Relaxed structures: AuIn

The crystal structure of AuIn was changed from P4/mmm to Cmmm, CsCl type or CuPt type. The composition was held, and the atoms and the lattice relaxed within each structure's symmetry.

AuIn (Cmmm), unstable to distortion according to a learned potential, relaxed in PBE (GPAW):
{"group": "Cmmm", "cell": {"a": 4.73, "b": 5.651, "c": 3.245}, "sites": [["Au", "2a", 0, 0, 0], ["In", "2c", 0, 0.5, 0.5]]}
